Relaxed structures: HfTiO4

Films of HfTiO4 with (100) faces were cut to different thicknesses. Each has the bulk's composition, and bare surfaces. Indices refer to the conventional cell of the ordered crystal (C2/m). On the tetragonal axes of the simpler crystal in which Ti and Hf aren't told apart, (100) is of the type {001}. The in-plane lattice was held at the bulk's, and all atoms relaxed.

The (100) surface of HfTiO4 (C2/m), 5.1 Å film, relaxed in PBEsol (Quantum ESPRESSO):
12
Lattice="3.918 0 0 0 7.693 0 0 0 16.4426" pbc="T T F"
O 0 0.879 6.497
O 0 4.927 6.498
Hf 0 2.893 6.954
Ti 0 6.741 7.105
O 1.959 2.909 7.452
O 1.959 6.751 7.462
O 0 2.887 8.99
O 0 6.738 8.98
Ti 1.959 6.748 9.338
Hf 1.959 2.903 9.489
O 1.959 0.869 9.944
O 1.959 4.917 9.946

The (100) surface of HfTiO4 (C2/m), 15.2 Å film, relaxed in PBEsol (Quantum ESPRESSO):
36
Lattice="3.918 0 0 0 7.693 0 0 0 26.5556" pbc="T T F"
O 0 0.845 6.53
O 0 4.989 6.52
Hf 0 2.912 6.896
Ti 0 6.756 7.172
O 1.959 2.938 7.32
O 1.959 6.742 7.571
O 0 2.93 8.914
O 0 6.757 9.1
Hf 1.959 2.957 9.467
Ti 1.959 6.73 9.45
O 1.959 0.945 9.911
O 1.959 4.911 9.964
O 1.959 3.002 11.551
O 1.959 6.678 11.581
Hf 1.959 0.97 11.988
Ti 1.959 4.873 12.088
O 0 1.044 12.461
O 0 4.833 12.513
O 1.959 4.862 14.043
O 1.959 0.959 14.094
Ti 0 4.823 14.467
Hf 0 1.032 14.567
O 0 3.017 14.975
O 0 6.693 15.005
O 0 1.057 16.645
O 0 4.784 16.592
Ti 0 2.965 17.105
Hf 0 6.738 17.089
O 1.959 2.938 17.455
O 1.959 6.766 17.642
O 0 2.953 18.984
O 0 6.757 19.236
Ti 1.959 2.939 19.384
Hf 1.959 6.783 19.66
O 1.959 1.157 20.026
O 1.959 4.707 20.035
